CaCoNiSi2 (P42/mmc)

CaCoNiSi2 was built from CaCoNiSi2 (I-4m2) by rearranging the Co and Ni atoms into a pattern of space group P42/mmc.

How was it computed?
The geometry is from r2SCAN (VASP, 500 eV cutoff) under symmetry constraints. Single-point runs followed with the hybrid HSE06 (our DFT code). Values from PBEsol (VASP) and the machine-learned potential MACE-MPA-0 follow a separate relaxation.

Computing times, on virtual CPUs of a shared AMD EPYC server
Method | k-points | One run
r2SCAN (VASP) | 9×9×3 | not given
PBEsol (VASP) | 9×9×3 | not given
v2-sregTM (VASP) | 9×9×3 | not given
r2SCAN (our DFT code) | 9×9×3 | 31 s on 1 CPU
HSE06 (our DFT code) | 9×9×3 | 76 s on 6 CPUs
HSE12 (our DFT code) | 9×9×3 | 63 s on 6 CPUs
MACE-MPA-0 | n/a | under 1 s on 1 CPU
One run is the wall time to compute the 10-atom cell from scratch, at fixed geometry with those k-points, plus any analysis of its bands, orbitals and charges, which differs between methods.

The properties listed below are for a state with no moment on Co or Ni. Optical values are for the mean permittivity over polarisations, from direct transitions, broadened by 0.1 eV or more, and lack excitons, local fields and phonons. They have a k-mesh of their own (12×12×4), which can leave them a few per cent off. Free electrons have Gaussian fillings of 0.2 eV here, and an assumed damping of 0.1 eV. In tests on known metals, the reflectance of orange or red light was typically 5 points off, but up to 30 in coloured ones such as copper and gold. In tests on known crystals, the index and extinction at 193 nm were typically 0.1 off, and at times 0.6. HSE06 tends to make a metal's bands too wide and its moments too large, so a GGA is often nearer to measurement. The density of states is a broadened average over interpolated bands, and can be 20% or more from the value at the Fermi level itself.

Where are the atoms?
The crystal is tetragonal (P42/mmc). Its primitive cell in POSCAR format:
CaCoNiSi2
1.0
3.9074 0 0
0 3.9074 0
0 0 9.7828
Si Ca Co Ni
4 2 2 2
Direct
0.5 0.5 0.8692
0 0 0.3692
0 0 0.6308
0.5 0.5 0.1308
0 0 0
0.5 0.5 0.5
0 0.5 0.75
0 0.5 0.25
0.5 0 0.25
0.5 0 0.75

What is known of its stability?
At 0 K, PBEsol in our DFT code finds no imaginary vibration at the zone centre.

What does the calculation predict?
Formation energy (eV/atom): r2SCAN gives −0.588, PBEsol gives −0.669, MACE-MPA-0 gives −0.619
Volume per atom (Å³): r2SCAN gives 14.94, PBEsol gives 14.69, MACE-MPA-0 gives 15.25
Reflectance at 589 nm (%): r2SCAN gives 47.5, PBEsol gives 49.4
Refractive index at 589 nm: r2SCAN gives 2.21, PBEsol gives 2.22
Extinction coefficient at 193 nm: r2SCAN gives 1.63, PBEsol gives 1.78
Bulk modulus (GPa): MACE-MPA-0 gives 98
Density of states at E_F (states/eV per atom): r2SCAN gives 0.69, HSE06 gives 0.53, PBEsol gives 0.70

It has no band gap in r2SCAN. It has none in HSE06 or HSE12 either.